Relaxed structures: Zr3SSe3Te2

In Zr3SSe3Te2, every Zr atom was replaced by Ti, Ge, Sn or Hf. Each began in the structure of Zr3SSe3Te2, and the atoms and the lattice relaxed within its symmetry.

Zr3SSe3Te2 (P3m1), relaxed in rev-vdW-DF2 (VASP):
{"group": "P3m1", "cell": {"a": 3.792, "c": 18.98}, "sites": [["S", "1b", "1/3", "2/3", 0.7446], ["Se", "1b", "1/3", "2/3", 0.0883], ["Se", "1c", "2/3", "1/3", 0.2437], ["Se", "1c", "2/3", "1/3", 0.5873], ["Te", "1b", "1/3", "2/3", 0.4256], ["Te", "1c", "2/3", "1/3", 0.9063], ["Zr", "1a", 0, 0, 0.0074], ["Zr", "1a", 0, 0, 0.3246], ["Zr", "1a", 0, 0, 0.6723]]}

Ge3SSe3Te2 (P3m1), relaxed in r2SCAN+D3(BJ) (VASP):
{"group": "P3m1", "cell": {"a": 3.619, "c": 19.066}, "sites": [["Ge", "1a", 0, 0, 0.0082], ["Ge", "1a", 0, 0, 0.3221], ["Ge", "1a", 0, 0, 0.672], ["S", "1b", "1/3", "2/3", 0.7425], ["Se", "1b", "1/3", "2/3", 0.085], ["Se", "1c", "2/3", "1/3", 0.2453], ["Se", "1c", "2/3", "1/3", 0.5944], ["Te", "1b", "1/3", "2/3", 0.4193], ["Te", "1c", "2/3", "1/3", 0.9112]]}

Ge3SSe3Te2 (P3m1), relaxed in rev-vdW-DF2 (VASP):
{"group": "P3m1", "cell": {"a": 3.581, "c": 19.264}, "sites": [["Ge", "1a", 0, 0, 0.0119], ["Ge", "1a", 0, 0, 0.3186], ["Ge", "1a", 0, 0, 0.672], ["S", "1b", "1/3", "2/3", 0.7444], ["Se", "1b", "1/3", "2/3", 0.0893], ["Se", "1c", "2/3", "1/3", 0.2412], ["Se", "1c", "2/3", "1/3", 0.5921], ["Te", "1b", "1/3", "2/3", 0.4337], ["Te", "1c", "2/3", "1/3", 0.8968]]}

Ti3SSe3Te2 (P3m1), held on the lattice of Zr3SSe3Te2, relaxed in r2SCAN+D3(BJ) (VASP):
{"group": "P3m1", "cell": {"a": 3.821, "c": 19.06}, "sites": [["S", "1b", "1/3", "2/3", 0.7348], ["Se", "1b", "1/3", "2/3", 0.0795], ["Se", "1c", "2/3", "1/3", 0.2524], ["Se", "1c", "2/3", "1/3", 0.5963], ["Te", "1b", "1/3", "2/3", 0.4145], ["Te", "1c", "2/3", "1/3", 0.9174], ["Ti", "1a", 0, 0, 0.0103], ["Ti", "1a", 0, 0, 0.3216], ["Ti", "1a", 0, 0, 0.6731]]}

Ti3SSe3Te2 (P3m1), held on the lattice of Zr3SSe3Te2, relaxed in rev-vdW-DF2 (VASP):
{"group": "P3m1", "cell": {"a": 3.792, "c": 18.981}, "sites": [["S", "1b", "1/3", "2/3", 0.7356], ["Se", "1b", "1/3", "2/3", 0.0807], ["Se", "1c", "2/3", "1/3", 0.2518], ["Se", "1c", "2/3", "1/3", 0.5937], ["Te", "1b", "1/3", "2/3", 0.4176], ["Te", "1c", "2/3", "1/3", 0.915], ["Ti", "1a", 0, 0, 0.01], ["Ti", "1a", 0, 0, 0.3226], ["Ti", "1a", 0, 0, 0.673]]}
